Monoclinic VOCl2Br from first principles

VOCl2Br was modelled from TaOCl2Br (C2/m) by replacing Ta by V.

We optimised the atoms and lattice with plane-wave r2SCAN+D3(BJ) in our DFT code, keeping the symmetry. We then ran G0W0@r2SCAN (VASP) on the result. For comparison we relaxed it with rVV10 (our DFT code) and the machine-learned potential PET-OMAD-S+D3(BJ).

Computing times, on virtual CPUs of a shared AMD EPYC server
Method | k-points | One run
r2SCAN+D3(BJ) (our DFT code) | 7×7×7 | 2.1 min on 1 CPU
rVV10 (our DFT code) | 7×7×7 | 87 s on 1 CPU
r2SCAN (our DFT code) | 7×7×7 | 78 s on 1 CPU
r2SCAN-L (VASP) | 7×7×7 | not given
DD-RSH-CAM (our DFT code) | 4×4×4 | 1.9 min on 2 CPUs
HSE06+D3(BJ) (our DFT code) | 4×4×4 | 42 s on 2 CPUs
G0W0@r2SCAN (VASP) | 3×3×3 | not given
PET-OMAD-S+D3(BJ) | n/a | under 1 s on 1 CPU
One run is the wall time to compute the 10-atom cell from scratch, at fixed geometry with those k-points, plus any analysis of its bands, orbitals and charges, which differs between methods. One run of DD-RSH-CAM (our DFT code) leaves out the run for its permittivity. Semilocal runs correct the energies, forces and stresses of HSE06+D3(BJ) (our DFT code) for a coarse k-mesh, and a single run's time leaves them out.

A machine-learned potential finds that this structure, once disturbed, distorts and gains at least 15 meV per atom. The G0W0@r2SCAN k-mesh misses a band edge, which was reached by a step of 0.34 eV along the r2SCAN+D3(BJ) bands. The formation energy's elemental references include the Br2 molecule.

Monoclinic, C2/m (No. 12), with a = 12.845 Å, b = 3.555 Å, c = 11.002 Å, β = 121.9°
O 4i (0.6193, 0, 0.1830)
Cl 4i (0.9020, 0, 0.0430), 4i (0.1123, 0, 0.3837)
Br 4i (0.3372, 0, 0.2958)
V 4i (0.1264, 0, 0.1955)

V has 1 Br at 2.32, 3 Cl at 2.17 to 2.45 and 2 O at 1.78 Å.

Band gap (eV): r2SCAN+D3(BJ) gives 1.25, G0W0@r2SCAN gives 2.52, rVV10 gives 0.98
Formation energy (eV/atom): r2SCAN+D3(BJ) gives −1.546, rVV10 gives −1.541
Volume per atom (Å³): r2SCAN+D3(BJ) gives 21.32, rVV10 gives 21.38, PET-OMAD-S+D3(BJ) gives 19.82
Highest TO phonon at Γ (cm⁻¹): r2SCAN+D3(BJ) gives 420, rVV10 gives 390, PET-OMAD-S+D3(BJ) gives 417

In r2SCAN+D3(BJ) the gap is nearly direct; the valence edge is mainly Br p, Cl p and O p; the conduction edge is mainly V d.

At 0 K, r2SCAN+D3(BJ) finds it unstable, with imaginary vibration at the zone centre (down to 427i cm⁻¹).